Crystal record: Sc2H2FBr3 (P3m1)

Sc2H2FBr3 was derived from Sc2H2ClBr3 (P3m1) by replacing Cl by F.

Structure relaxed by HSE06+D3 in the program VASP. Also run on that structure: the hybrid HISS (our DFT code). Relaxed separately: r2SCAN+D3(BJ) (our DFT code) and the machine-learned potential PET-MAD-S 1.6+D3(BJ).

Computing times, on virtual CPUs of a shared AMD EPYC server
Method | k-points | One run
HSE06+D3 (VASP) | 4×4×1 | not given
r2SCAN+D3(BJ) (our DFT code) | 8×8×2 | 26 s on 1 CPU
HISS (our DFT code) | 5×5×1 | 34 s on 1 CPU
HSE06+BSE (VASP) | 10×10×3 | not given
PET-MAD-S 1.6+D3(BJ) | n/a | under 1 s on 1 CPU
One run is the wall time to compute the 8-atom cell from scratch, at fixed geometry with those k-points, plus any analysis of its bands, orbitals and charges, which differs between methods. Semilocal runs correct the energies, forces and stresses of HSE06+D3 (VASP) for a coarse k-mesh, and a single run's time leaves them out. The time of a method with +BSE in its name includes its semilocal bands and screening, but not the run whose gap it borrows.

The formation energy's elemental references include the Br2 molecule. HSE06+D3 (VASP): In tests on layered crystals, this functional mostly had a layer's own lattice within 1%, but put the layers 2 to 3% too far apart. HISS is a doubly range-separated hybrid on PBE, with exact exchange only at middle range. The HSE06+D3 k-mesh is coarse, which can put its gap about 0.1 eV off.

Property | Method and value
Band gap (eV) | HSE06+D3 gives 4.02, r2SCAN+D3(BJ) gives 3.20, HISS gives 4.47
Formation energy (eV/atom) | r2SCAN+D3(BJ) gives −1.935, PET-MAD-S 1.6+D3(BJ) gives −1.956
Volume per atom (Å³) | HSE06+D3 gives 17.31, r2SCAN+D3(BJ) gives 16.79, PET-MAD-S 1.6+D3(BJ) gives 16.72
Bulk modulus (GPa) | PET-MAD-S 1.6+D3(BJ) gives 43
Harmonic-mean electron mass (m_e) | r2SCAN+D3(BJ) gives 3.188
Harmonic-mean hole mass (m_e) | r2SCAN+D3(BJ) gives 1.43
Shear modulus (GPa) | PET-MAD-S 1.6+D3(BJ) gives 25

In HSE06+D3 the gap is indirect. TASK in the program GPAW has no result, as it didn't converge within the allowed steps. Excitons were added by the Bethe-Salpeter equation (HSE06+BSE, in VASP), on r2SCAN bands moved rigidly to the gap of HSE06+D3. In tests, such excitons' binding energies lay 10 to 90% above those of published calculations. The ions are held still. In a polar crystal their screening weakens the real binding, at times severalfold if it is well under 1 eV. The equation's k-mesh and limited bands can put its refractive index 5% off, or 10% near the absorption edge. HSE06's gap is often 1 to 3 eV too narrow in a wide-gap crystal, and about 1 eV in a thin film, which puts the excitons too low by as much, and an index up to 15% too high. In HSE06+BSE, the lowest direct exciton's binding energy is 0.70 eV, the lowest bright exciton's energy is 3.39 eV and the mean refractive index at 589 nm is 2.41. The binding energy counts from the smallest direct gap, and that exciton is bright.

At 0 K, HSE06+D3 finds no imaginary vibration at the zone centre.

The crystal is trigonal (P3m1). Its primitive cell in fractional coordinates:
a, b, c = 3.496, 3.496, 13.085 Å; α, β, γ = 90°, 90°, 120°
H 0.3333 0.6667 0.469
H 0.6667 0.3333 0.0172
F 0.6667 0.3333 0.3823
Sc 0 0 0.0168
Sc 0 0 0.4655
Br 0.3333 0.6667 0.1587
Br 0.3333 0.6667 0.8755
Br 0.6667 0.3333 0.6111